Crystal record: HfNbRu2Mo4 (P4/mmm)

This crystal was built from TiNbW2Mo4 (P4/mmm; itself made from TiWMo2 by substitution) by replacing Ti by Hf, then replacing W by Ru.

How was it computed?
The geometry is from r2SCAN (VASP, 450 eV cutoff) under symmetry constraints. Single-point runs followed with AM05 (ABINIT). Values from PBEsol (VASP) and the machine-learned potential SevenNet-0 follow a separate relaxation.

Computing times, on virtual CPUs of a shared Intel Xeon server
Method | k-points | One run
r2SCAN (VASP) | 9×9×6 | not given
r2SCAN (GPAW) | 9×9×6 | 4.2 min on 8 CPUs
PBEsol (VASP) | 9×9×6 | not given
AM05 (ABINIT) | 9×9×6 | not given
rSCAN (GPAW) | 9×9×6 | 6.1 min on 4 CPUs
SevenNet-0 | n/a | under 1 s on 1 CPU
One run is the wall time to compute the 8-atom cell from scratch, at fixed geometry with those k-points, plus any analysis of its bands, orbitals and charges, which differs between methods.

The density of states is a broadened average over interpolated bands, and can be 20% or more from the value at the Fermi level itself.

Where are the atoms?
The crystal is tetragonal (P4/mmm). Its primitive cell in POSCAR format:
HfNbRu2Mo4
1.0
4.476 0 0
0 4.476 0
0 0 6.3364
Hf Nb Mo Ru
1 1 4 2
Direct
0 0 0.5
0.5 0.5 0
0.5 0 0.2459
0.5 0 0.7541
0 0.5 0.7541
0 0.5 0.2459
0 0 0
0.5 0.5 0.5

What does the calculation predict?
Formation energy (eV/atom): r2SCAN gives 0.080, PBEsol gives 0.072, SevenNet-0 gives −0.134
Volume per atom (Å³): r2SCAN gives 15.87, PBEsol gives 15.54, SevenNet-0 gives 16.24
Bulk modulus (GPa): SevenNet-0 gives 231
Density of states at E_F (states/eV per atom): r2SCAN gives 1.00, PBEsol gives 1.06, AM05 gives 1.10

It has no band gap in r2SCAN, and the states at the Fermi level are mainly Mo d and Ru d.

What is known of its stability?
At 0 K, SevenNet-0 finds a vibration that is very soft or unstable. In r2SCAN it is unstable against its elements.